Relaxed structures: Ca2N2I

Films of Ca2N2I with (010) faces were cut to different thicknesses. Each has the bulk's composition, and bare surfaces. Indices refer to the conventional cell of the ordered crystal (C2/c). The in-plane lattice was held at the bulk's, and all atoms relaxed.

The (010) surface of Ca2N2I (C2/c), 4.1 Å film, relaxed in r2SCAN (VASP):
20
Lattice="6.6864 -0.0352 0 -2.9153 14.7116 0 0 0 16.0275" pbc="T T F"
I 3.557 7.329 6.627
I 1.672 -0.009 6.679
N -0.8 4.195 6.812
N 1.228 10.499 6.812
Ca 4.516 2.295 7.018
Ca 2.599 12.364 7.018
Ca 1.281 5.043 7.338
Ca -0.853 9.651 7.338
N -0.302 3.433 7.798
N 0.73 11.261 7.798
N 3.041 3.415 8.23
N 4.073 11.243 8.23
Ca 4.624 5.025 8.69
Ca 2.49 9.634 8.69
Ca 1.172 2.312 9.009
Ca -0.745 12.382 9.009
N 2.543 4.177 9.216
N 4.571 10.482 9.216
I 5.015 -0.026 9.348
I 0.214 7.347 9.4

The (010) surface of Ca2N2I (C2/c), 4.1 Å film, relaxed in PBEsol (Quantum ESPRESSO):
20
Lattice="6.594 -0.0005 0 -2.7999 14.4743 0 0 0 16.0275" pbc="T T F"
I 1.649 0 6.719
I 3.546 7.237 6.658
N -0.781 4.132 6.822
N 1.278 10.342 6.822
Ca 4.467 2.268 7.025
Ca 2.624 12.206 7.025
Ca 1.284 4.975 7.334
Ca -0.787 9.499 7.334
N -0.274 3.372 7.792
N 0.771 11.102 7.792
N 3.023 3.371 8.235
N 4.068 11.102 8.235
Ca 4.581 4.974 8.694
Ca 2.51 9.499 8.694
Ca 1.17 2.268 9.002
Ca -0.673 12.206 9.002
N 2.516 4.132 9.205
N 4.575 10.342 9.205
I 4.946 0 9.309
I 0.249 7.237 9.37

The (010) surface of Ca2N2I (C2/c), 6.1 Å film, relaxed in r2SCAN (VASP):
30
Lattice="6.6864 -0.0352 0 -2.9153 14.7116 0 0 0 18.0531" pbc="T T F"
I 1.672 -0.009 6.494
I 3.557 7.329 6.613
N 5.742 4.137 6.851
N 1.372 10.521 6.851
Ca 4.207 2.332 7.02
Ca 2.907 12.327 7.02
Ca 1.278 4.816 7.448
Ca -0.85 9.878 7.448
N -0.448 3.312 7.681
N 0.876 11.382 7.681
N 2.897 3.256 8.511
N 4.217 11.403 8.511
Ca 4.459 5.104 8.827
Ca 2.655 9.555 8.827
I 5.015 -0.026 8.999
I 0.214 7.347 9.054
Ca 0.77 2.216 9.226
Ca -0.342 12.478 9.226
N 2.332 4.065 9.542
N -1.904 10.629 9.542
N 5.677 4.008 10.372
N 1.438 10.65 10.372
Ca 3.951 2.505 10.605
Ca 3.163 12.154 10.605
Ca 1.021 4.989 11.033
Ca -0.593 9.705 11.033
N -0.513 3.183 11.202
N 0.941 11.511 11.202
I 1.672 -0.009 11.44
I 3.557 7.329 11.559

The (010) surface of Ca2N2I (C2/c), 6.1 Å film, relaxed in PBEsol (Quantum ESPRESSO):
30
Lattice="6.594 -0.0005 0 -2.7999 14.4743 0 0 0 18.0531" pbc="T T F"
I 1.649 0 6.609
I 3.546 7.237 6.622
N 5.676 4.11 6.868
N 1.415 10.364 6.868
Ca 4.172 2.307 7.056
Ca 2.919 12.167 7.056
Ca 1.287 4.757 7.448
Ca -0.79 9.717 7.448
N -0.413 3.268 7.705
N 0.91 11.206 7.705
N 2.878 3.223 8.522
N 4.213 11.25 8.522
Ca 4.426 5.063 8.827
Ca 2.665 9.41 8.827
I 4.946 0 9.02
I 0.249 7.237 9.033
Ca 0.768 2.173 9.226
Ca -0.271 12.301 9.226
N 2.316 4.013 9.531
N -1.819 10.461 9.531
N 5.607 3.969 10.348
N 1.484 10.505 10.348
Ca 3.907 2.48 10.606
Ca 3.185 11.994 10.606
Ca 1.022 4.93 10.997
Ca -0.525 9.544 10.997
N -0.482 3.127 11.185
N 0.98 11.347 11.185
I 1.649 0 11.432
I 3.546 7.237 11.444

The (010) surface of Ca2N2I (C2/c), 8.1 Å film, relaxed in r2SCAN (VASP):
40
Lattice="6.6864 -0.0352 0 -2.9153 14.7116 0 0 0 20.0788" pbc="T T F"
I 1.672 -0.009 6.261
I 3.557 7.329 6.615
N 5.742 4.042 6.71
N 1.373 10.617 6.71
Ca 4.082 2.302 7.02
Ca 3.032 12.357 7.02
Ca 1.286 4.823 7.398
Ca -0.858 9.871 7.398
N -0.537 3.359 7.66
N 0.965 11.335 7.66
N 2.846 3.315 8.503
N 4.269 11.344 8.503
I 5.015 -0.026 8.945
Ca 4.45 5.097 8.932
I 0.214 7.347 8.913
Ca 2.665 9.562 8.932
Ca 0.549 2.495 9.451
N 2.278 4.164 9.498
N -1.85 10.53 9.498
Ca -0.122 12.199 9.451
Ca 3.893 2.478 10.627
N 5.621 4.146 10.581
N 1.493 10.512 10.581
Ca 3.222 12.181 10.627
I 1.672 -0.009 11.134
Ca 1.107 5.115 11.147
Ca -0.679 9.579 11.147
I 3.557 7.329 11.166
N -0.497 3.332 11.575
N 0.925 11.362 11.575
N 2.806 3.341 12.419
N 4.308 11.317 12.419
Ca 4.629 4.806 12.681
Ca 2.486 9.853 12.681
Ca 0.739 2.32 13.059
Ca -0.311 12.374 13.059
N 2.398 4.06 13.369
N -1.97 10.634 13.369
I 0.214 7.347 13.463
I 5.015 -0.026 13.818

The (010) surface of Ca2N2I (C2/c), 8.1 Å film, relaxed in PBEsol (Quantum ESPRESSO):
40
Lattice="6.594 -0.0005 0 -2.7999 14.4743 0 0 0 20.0788" pbc="T T F"
I 1.649 0 6.465
I 3.546 7.237 6.665
N 5.677 4.045 6.773
N 1.415 10.429 6.773
Ca 4.067 2.295 7.063
Ca 3.025 12.178 7.063
Ca 1.29 4.781 7.436
Ca -0.793 9.693 7.436
N -0.491 3.317 7.709
N 0.988 11.157 7.709
N 2.841 3.28 8.537
N 4.25 11.193 8.537
I 4.946 0 8.948
Ca 4.437 5.047 8.938
Ca 2.654 9.427 8.938
I 0.249 7.237 8.961
Ca 0.587 2.425 9.435
Ca -0.09 12.049 9.435
N 2.281 4.105 9.511
N -1.784 10.369 9.511
Ca 3.884 2.425 10.644
N 5.578 4.105 10.568
N 1.513 10.369 10.568
Ca 3.207 12.049 10.644
I 1.649 0 11.131
Ca 1.14 5.047 11.141
I 3.546 7.237 11.118
Ca -0.643 9.427 11.141
N -0.456 3.281 11.542
N 0.953 11.193 11.542
N 2.806 3.317 12.37
N 4.285 11.157 12.37
Ca 4.587 4.781 12.643
Ca 2.504 9.692 12.643
Ca 0.77 2.296 13.016
Ca -0.272 12.178 13.016
N 2.379 4.045 13.306
N -1.882 10.429 13.306
I 0.249 7.237 13.414
I 4.946 0 13.614
